Computed properties of SiWO4 (Cmmm)

SiWO4 was built from HfSnO4 (Cmmm; itself made from SnO2 by substitution) by replacing Hf by Ge, then replacing Ge by Si, then replacing Sn by W.

Method
PBEsol: plane-wave DFT (VASP), gave the structure
PET-MAD-S 1.6: machine-learned potential, relaxed for itself
RPBE: plane-wave DFT (our DFT code), relaxed for itself

Computing times, on virtual CPUs of a shared Intel Xeon (Granite Rapids) server
Method | k-points | One run
PBEsol (VASP) | 9×9×14 | not given
RPBE (our DFT code) | 9×9×14 | 12 s on 1 CPU
r2SCAN+D3(BJ) (our DFT code) | 9×9×14 | 72 s on 1 CPU
HSE03 (our DFT code) | 5×5×8 | 66 s on 2 CPUs
PET-MAD-S 1.6 | n/a | under 1 s on 1 CPU
One run is the wall time to compute the 6-atom cell from scratch, at fixed geometry with those k-points, plus any analysis of its bands, orbitals and charges, which differs between methods.

The density of states is a broadened average over interpolated bands, and can be 20% or more from the value at the Fermi level itself.

Properties
Formation energy (eV/atom): PBEsol gives −2.332, RPBE gives −1.940
Volume per atom (Å³): PBEsol gives 9.38, PET-MAD-S 1.6 gives 9.30, RPBE gives 9.75
Bulk modulus (GPa): PET-MAD-S 1.6 gives 300
Density of states at E_F (states/eV per atom): PBEsol gives 0.23, RPBE gives 0.24
Shear modulus (GPa): PET-MAD-S 1.6 gives 188
Highest phonon at Γ (cm⁻¹): PBEsol gives 887, PET-MAD-S 1.6 gives 904, RPBE gives 842

It has no band gap in PBEsol, and the states at the Fermi level are mainly W d and O p.

Stability
At 0 K, PBEsol finds no imaginary vibration at the zone centre.

Structure
The crystal is orthorhombic (Cmmm). Its primitive cell in extended XYZ format, in Å:
6
Lattice="3.1817 -3.3007 0 3.1817 3.3007 0 0 0 2.6802" pbc="T T T"
O 1.182 0 1.34
O 5.181 0 1.34
O 3.182 -1.532 0
O 3.182 1.532 0
W 3.182 0 1.34
Si 0 0 0